Computed properties of Ba6S5 (C2/m)

Ba6S5 was modelled from Ca6S5 (C2/m) by replacing Ca by Ba.

Structure relaxed by r2SCAN in our DFT code. Relaxed separately: PBEsol (our DFT code) and the machine-learned potential PET-MAD-S 1.6+D3(BJ).

Computing times, on virtual CPUs of a shared AMD EPYC server
Method | k-points | One run
r2SCAN (our DFT code) | 5×5×4 | 94 s on 1 CPU
PBEsol (our DFT code) | 5×5×4 | 69 s on 1 CPU
revTPSS (VASP) | 5×5×4 | not given
PET-MAD-S 1.6+D3(BJ) | n/a | under 1 s on 1 CPU
One run is the wall time to compute the 11-atom cell from scratch, at fixed geometry with those k-points, plus any analysis of its bands, orbitals and charges, which differs between methods.

The formation energy's elemental references include the S8 molecule.

Property | r2SCAN | PBEsol | PET-MAD-S 1.6+D3(BJ)
Formation energy (eV/atom) | −2.189 | −1.931 | −2.273
Volume per atom (Å³) | 36.28 | 34.48 | 35.05
Bulk modulus (GPa) | n/a | 36 | 41
Shear modulus (GPa) | n/a | 21 | 23
Debye temperature from elasticity (K) | n/a | 224 | 234
Highest TO phonon at Γ (cm⁻¹) | 208 | 210 | 208

It has no band gap in r2SCAN.

At 0 K, r2SCAN finds no imaginary vibration at the zone centre.

The crystal is monoclinic (C2/m). Its primitive cell in extended XYZ format, in Å:
11
Lattice="3.9397 -6.8218 0.0009 3.9397 6.8218 0.0009 -2.6295 0 7.4234" pbc="T T T"
S 0 0 0
S 3.94 -2.279 0.001
S 3.94 2.279 0.001
S 2.625 -4.552 3.713
S 2.625 4.552 3.713
Ba -0.042 0 5.596
Ba 5.292 0 1.83
Ba 3.958 -2.307 5.581
Ba 1.292 2.307 1.844
Ba 1.292 -2.307 1.844
Ba 3.958 2.307 5.581

Ba has 5 S at 3.17 to 3.23 Å.